Relaxed structures: Li5SbO5

A uniaxial stress strained Li5SbO5 along [001]. Positive strain is tensile. The atoms and the rest of the lattice relaxed, so that the only stress is the imposed one.

Li5SbO5 (C2/m), relaxed in PBE (SIESTA):
{"group": "C2/m", "cell": {"a": 9.855, "b": 4.136, "c": 5.926, "beta": 109.23}, "sites": [["Li", "2c", 0, 0, 0.5], ["Li", "4i", 0.1871, 0.5, 0.8593], ["Li", "4i", 0.2072, 0.5, 0.3395], ["O", "2b", 0, 0.5, 0], ["O", "4i", 0.1452, 0, 0.8246], ["O", "4i", 0.16, 0, 0.32], ["Sb", "2a", 0, 0, 0]]}

Li5SbO5 (C2/m), -3% uniaxial strain along [001], relaxed in PBEsol (VASP):
{"group": "C2/m", "cell": {"a": 9.683, "b": 4.04, "c": 5.631, "beta": 107.88}, "sites": [["Li", "2c", 0, 0, 0.5], ["Li", "4i", 0.1895, 0.5, 0.8576], ["Li", "4i", 0.2086, 0.5, 0.3438], ["O", "2b", 0, 0.5, 0], ["O", "4i", 0.1469, 0, 0.824], ["O", "4i", 0.1557, 0, 0.3225], ["Sb", "2a", 0, 0, 0]]}

Li5SbO5 (C2/m), -3% uniaxial strain along [001], relaxed in PBE (SIESTA):
{"group": "C2/m", "cell": {"a": 9.85, "b": 4.146, "c": 5.749, "beta": 108.16}, "sites": [["Li", "2c", 0, 0, 0.5], ["Li", "4i", 0.1882, 0.5, 0.8572], ["Li", "4i", 0.2047, 0.5, 0.3408], ["O", "2b", 0, 0.5, 0], ["O", "4i", 0.147, 0, 0.8229], ["O", "4i", 0.1574, 0, 0.3239], ["Sb", "2a", 0, 0, 0]]}

Li5SbO5 (C2/m), -1.5% uniaxial strain along [001], relaxed in PBEsol (VASP):
{"group": "C2/m", "cell": {"a": 9.678, "b": 4.034, "c": 5.718, "beta": 108.37}, "sites": [["Li", "2c", 0, 0, 0.5], ["Li", "4i", 0.189, 0.5, 0.8586], ["Li", "4i", 0.2099, 0.5, 0.3433], ["O", "2b", 0, 0.5, 0], ["O", "4i", 0.1462, 0, 0.8249], ["O", "4i", 0.1566, 0, 0.3207], ["Sb", "2a", 0, 0, 0]]}

Li5SbO5 (C2/m), -1.5% uniaxial strain along [001], relaxed in PBE (SIESTA):
{"group": "C2/m", "cell": {"a": 9.85, "b": 4.141, "c": 5.838, "beta": 108.67}, "sites": [["Li", "2c", 0, 0, 0.5], ["Li", "4i", 0.1877, 0.5, 0.8582], ["Li", "4i", 0.206, 0.5, 0.3403], ["O", "2b", 0, 0.5, 0], ["O", "4i", 0.1462, 0, 0.8238], ["O", "4i", 0.1585, 0, 0.3221], ["Sb", "2a", 0, 0, 0]]}

Li5SbO5 (C2/m), +1.5% uniaxial strain along [001], relaxed in PBEsol (VASP):
{"group": "C2/m", "cell": {"a": 9.679, "b": 4.024, "c": 5.892, "beta": 109.47}, "sites": [["Li", "2c", 0, 0, 0.5], ["Li", "4i", 0.1877, 0.5, 0.8606], ["Li", "4i", 0.2123, 0.5, 0.3422], ["O", "2b", 0, 0.5, 0], ["O", "4i", 0.1443, 0, 0.8266], ["O", "4i", 0.1592, 0, 0.317], ["Sb", "2a", 0, 0, 0]]}

Li5SbO5 (C2/m), +1.5% uniaxial strain along [001], relaxed in PBE (SIESTA):
{"group": "C2/m", "cell": {"a": 9.865, "b": 4.131, "c": 6.016, "beta": 109.85}, "sites": [["Li", "2c", 0, 0, 0.5], ["Li", "4i", 0.1865, 0.5, 0.8604], ["Li", "4i", 0.2081, 0.5, 0.3385], ["O", "2b", 0, 0.5, 0], ["O", "4i", 0.1441, 0, 0.8253], ["O", "4i", 0.1617, 0, 0.3179], ["Sb", "2a", 0, 0, 0]]}

Li5SbO5 (C2/m), +3% uniaxial strain along [001], relaxed in PBEsol (VASP):
{"group": "C2/m", "cell": {"a": 9.685, "b": 4.019, "c": 5.98, "beta": 110.11}, "sites": [["Li", "2c", 0, 0, 0.5], ["Li", "4i", 0.1871, 0.5, 0.8616], ["Li", "4i", 0.2132, 0.5, 0.3412], ["O", "2b", 0, 0.5, 0], ["O", "4i", 0.1431, 0, 0.8273], ["O", "4i", 0.161, 0, 0.3149], ["Sb", "2a", 0, 0, 0]]}

Li5SbO5 (C2/m), +3% uniaxial strain along [001], relaxed in PBE (SIESTA):
{"group": "C2/m", "cell": {"a": 9.876, "b": 4.127, "c": 6.105, "beta": 110.55}, "sites": [["Li", "2c", 0, 0, 0.5], ["Li", "4i", 0.1858, 0.5, 0.8615], ["Li", "4i", 0.209, 0.5, 0.3376], ["O", "2b", 0, 0.5, 0], ["O", "4i", 0.1427, 0, 0.8259], ["O", "4i", 0.1638, 0, 0.3158], ["Sb", "2a", 0, 0, 0]]}

Li5SbO5 (C2/m), +3% uniaxial strain along [001], other dimensions held, relaxed in PBEsol (VASP):
{"group": "C2/m", "cell": {"a": 9.707, "b": 4.029, "c": 5.98, "beta": 109.42}, "sites": [["Li", "2c", 0, 0, 0.5], ["Li", "4i", 0.1879, 0.5, 0.8625], ["Li", "4i", 0.2131, 0.5, 0.3418], ["O", "2b", 0, 0.5, 0], ["O", "4i", 0.1437, 0, 0.8275], ["O", "4i", 0.1591, 0, 0.3141], ["Sb", "2a", 0, 0, 0]]}

Li5SbO5 (C2/m), +3% uniaxial strain along [001], other dimensions held, relaxed in PBE (SIESTA):
{"group": "C2/m", "cell": {"a": 9.89, "b": 4.136, "c": 6.104, "beta": 109.76}, "sites": [["Li", "2c", 0, 0, 0.5], ["Li", "4i", 0.1867, 0.5, 0.8622], ["Li", "4i", 0.2086, 0.5, 0.3381], ["O", "2b", 0, 0.5, 0], ["O", "4i", 0.1436, 0, 0.8263], ["O", "4i", 0.1615, 0, 0.3152], ["Sb", "2a", 0, 0, 0]]}
